Relaxed structures: GaAl3N2As2

In GaAl3N2As2, one As atom in 8 (next to 4 Al) was replaced by Ge or Te. All runs used one cell of 32 atoms, in which the atoms and the lattice relaxed.

Ge substituting for As (next to 4 Al) in GaAl3N2As2 (P3m1), 1 in 8, relaxed in r2SCAN (VASP):
{"group": "P3m1", "cell": {"a": 7.066, "c": 11.978}, "sites": [["Al", "1a", 0, 0, 0.4698], ["Al", "1a", 0, 0, 0.972], ["Al", "1c", "2/3", "1/3", 0.2756], ["Al", "3d", 0.0021, 0.5011, 0.4716], ["Al", "3d", 0.1679, 0.3357, 0.2735], ["Al", "3d", 0.5013, 0.0027, 0.9682], ["As", "1c", "2/3", "1/3", 0.5621], ["As", "3d", 0.1659, 0.3318, 0.5637], ["As", "3d", 0.1672, 0.3345, 0.0679], ["Ga", "1c", "2/3", "1/3", 0.7665], ["Ga", "3d", 0.1665, 0.333, 0.7665], ["Ge", "1c", "2/3", "1/3", 0.074], ["N", "1a", 0, 0, 0.3123], ["N", "1a", 0, 0, 0.8149], ["N", "3d", 0.0016, 0.5008, 0.8119], ["N", "3d", 0.0046, 0.5023, 0.3144]]}

Ge substituting for As (next to 4 Al) in GaAl3N2As2 (P3m1), 1 in 8, relaxed in PBEsol (Quantum ESPRESSO):
{"group": "P3m1", "cell": {"a": 7.029, "c": 12.064}, "sites": [["Al", "1a", 0, 0, 0.4678], ["Al", "1a", 0, 0, 0.9712], ["Al", "1c", "2/3", "1/3", 0.2766], ["Al", "3d", 0.0022, 0.5011, 0.47], ["Al", "3d", 0.1677, 0.3354, 0.2741], ["Al", "3d", 0.5018, 0.0036, 0.9668], ["As", "1c", "2/3", "1/3", 0.5636], ["As", "3d", 0.1657, 0.3314, 0.5651], ["As", "3d", 0.1676, 0.3351, 0.0687], ["Ga", "1c", "2/3", "1/3", 0.7681], ["Ga", "3d", 0.1664, 0.3328, 0.7683], ["Ge", "1c", "2/3", "1/3", 0.0752], ["N", "1a", 0, 0, 0.3109], ["N", "1a", 0, 0, 0.8144], ["N", "3d", 0.0015, 0.5008, 0.8109], ["N", "3d", 0.004, 0.502, 0.3134]]}

Te substituting for As (next to 4 Al) in GaAl3N2As2 (P3m1), 1 in 8, relaxed in r2SCAN (VASP):
{"group": "P3m1", "cell": {"a": 7.193, "c": 11.885}, "sites": [["Al", "1a", 0, 0, 0.4697], ["Al", "1a", 0, 0, 0.9705], ["Al", "1c", "2/3", "1/3", 0.296], ["Al", "3d", 0.0057, 0.5028, 0.4733], ["Al", "3d", 0.021, 0.5105, 0.9677], ["Al", "3d", 0.1673, 0.3346, 0.2738], ["As", "1c", "2/3", "1/3", 0.5567], ["As", "3d", 0.165, 0.3301, 0.0659], ["As", "3d", 0.1652, 0.3304, 0.5618], ["Ga", "1c", "2/3", "1/3", 0.7666], ["Ga", "3d", 0.1656, 0.3311, 0.7663], ["N", "1a", 0, 0, 0.311], ["N", "1a", 0, 0, 0.8126], ["N", "3d", 0.0009, 0.5004, 0.8113], ["N", "3d", 0.0031, 0.5015, 0.3144], ["Te", "1c", "2/3", "1/3", 0.0735]]}

Te substituting for As (next to 4 Al) in GaAl3N2As2 (P3m1), 1 in 8, relaxed in PBEsol (Quantum ESPRESSO):
{"group": "P3m1", "cell": {"a": 7.165, "c": 11.94}, "sites": [["Al", "1a", 0, 0, 0.4687], ["Al", "1a", 0, 0, 0.9692], ["Al", "1c", "2/3", "1/3", 0.2955], ["Al", "3d", 0.0055, 0.5028, 0.4723], ["Al", "3d", 0.0222, 0.5111, 0.9669], ["Al", "3d", 0.1672, 0.3344, 0.275], ["As", "1c", "2/3", "1/3", 0.5583], ["As", "3d", 0.1646, 0.3291, 0.0671], ["As", "3d", 0.1651, 0.3302, 0.563], ["Ga", "1c", "2/3", "1/3", 0.7679], ["Ga", "3d", 0.1657, 0.3315, 0.7673], ["N", "1a", 0, 0, 0.3101], ["N", "1a", 0, 0, 0.8115], ["N", "3d", 0.001, 0.5005, 0.8104], ["N", "3d", 0.0026, 0.5013, 0.3134], ["Te", "1c", "2/3", "1/3", 0.0729]]}
